Orthorhombic Ge3C from first principles

This crystal was built from Si3C (Pmn21; itself made from Si by substitution) by replacing Si by Ge.

PBEsol: plane-wave DFT (GPAW), gave the structure
PET-OMAD-S: machine-learned potential, relaxed for itself

Computing times, on virtual CPUs of a shared server
Method | k-points | One run
PBEsol (GPAW) | 12×7×7 | 2.7 min on 2 CPUs
r2SCAN+rVV10 (VASP) | 12×7×7 | not given
PET-OMAD-S | n/a | under 1 s on 1 CPU
One run is the wall time to compute the 8-atom cell from scratch, at fixed geometry with those k-points, plus any analysis of its bands, orbitals and charges, which differs between methods.

The density of states is a broadened average over interpolated bands, and can be 20% or more from the value at the Fermi level itself. The formation energy's elemental references include diamond-cubic C. The hardness isn't simulated, but is estimated as 0.151 times the shear modulus, by Teter's empirical rule. In tests on known covalent crystals, that was typically within 20% of the measured hardness, and at times 50% off. It leaves out the hardening of real samples by alloying, dopants and other defects.

data_Ge3C
_symmetry_space_group_name_H-M 'Pmn21'
_symmetry_Int_Tables_number 31
_cell_length_a 3.563
_cell_length_b 6.036
_cell_length_c 6.296
_cell_angle_alpha 90
_cell_angle_beta 90
_cell_angle_gamma 90
loop_
_atom_site_label
_atom_site_fract_x
_atom_site_fract_y
_atom_site_fract_z
C1 0 0.2965 0.6652
Ge1 0 0.6309 0.6644
Ge2 0 0.7984 0.3094
Ge3 0 0.2033 0.361

Formation energy (eV/atom): PBEsol gives 0.424, PET-OMAD-S gives 0.398
Volume per atom (Å³): PBEsol gives 16.93, PET-OMAD-S gives 16.79
Bulk modulus (GPa): PET-OMAD-S gives 100
Vickers hardness estimate (GPa): PET-OMAD-S gives 8.9
Density of states at E_F (states/eV per atom): PBEsol gives 0.08
Shear modulus (GPa): PET-OMAD-S gives 59

It has no band gap in PBEsol.

At 0 K, local-orbital PBE in the program CP2K finds no imaginary vibration at the zone centre. In PBEsol it is unstable against its elements.